Computed properties of CuAgSn (P4/nmm)

This crystal was derived from CuInSn (P4/nmm) by replacing In by Ag.

How was it computed?
r2SCAN: meta-GGA DFT (our DFT code), gave the structure
PBEsol: plane-wave DFT (our DFT code), relaxed for itself

Computing times, on virtual CPUs of a shared AMD EPYC server
Method | k-points | One run
r2SCAN (our DFT code) | 9×9×6 | 48 s on 1 CPU
PBEsol (our DFT code) | 9×9×6 | 32 s on 1 CPU
r2SCAN+rVV10 (VASP) | 9×9×6 | not given
HSE06 (our DFT code) | 7×7×5 | 39 s on 4 CPUs
One run is the wall time to compute the 6-atom cell from scratch, at fixed geometry with those k-points, plus any analysis of its bands, orbitals and charges, which differs between methods.

The plasma energy is the unscreened one, from the bands' slopes on the Fermi surface, which was sampled on a fine grid of its own, and not on the k-mesh. It is not the plasmon's energy, which is shifted by transitions between bands. Among metals that have been measured, Drude fits to optical data mostly come within 10% of such values for simple and noble metals. They are up to about 40% lower for transition metals and their compounds, and lower still for strongly correlated ones. The mean over directions is a root mean square. The resistivity is only the part that phonons cause in a perfect, ordered crystal, by the Boltzmann equation with harmonic phonons and no thermal expansion. In tests, half of 74 compounds measured 1.1 to 2 times r2SCAN's value, or 1.2 to 2.1 times PBEsol's, in part from their defects. A quarter measured more, carbides often several times as much, and a few about a third less than was computed. The mean over directions is the inverse of the mean conductivity, and is near a polycrystal's value.

What does the calculation predict?
Property | Method and value
Formation energy (eV/atom) | r2SCAN gives 0.164, PBEsol gives 0.121
Volume per atom (Å³) | r2SCAN gives 19.61, PBEsol gives 19.11
Resistivity from phonons at 300 K (mean over directions), in μΩ cm | r2SCAN gives 8.98, PBEsol gives 7.80
Drude plasma energy (mean over directions), in eV | r2SCAN gives 7.53, PBEsol gives 7.57

It has no band gap in r2SCAN. It has none in HSE06 either. BEEF-vdW in the program VASP disagrees on the volume per atom, giving 21.19 Å³.

What is known of its stability?
At 0 K, r2SCAN finds no imaginary vibration in a supercell of 108 atoms. In r2SCAN it is unstable against its elements.

Where are the atoms?
The crystal is tetragonal (P4/nmm). Its primitive cell in extended XYZ format, in Å:
6
Lattice="4.5051 0 0 0 4.5051 0 0 0 5.7966" pbc="T T T"
Cu 2.253 0 1.455
Cu 0 2.253 4.341
Ag 0 0 0
Ag 2.253 2.253 0
Sn 0 0 2.898
Sn 2.253 2.253 2.898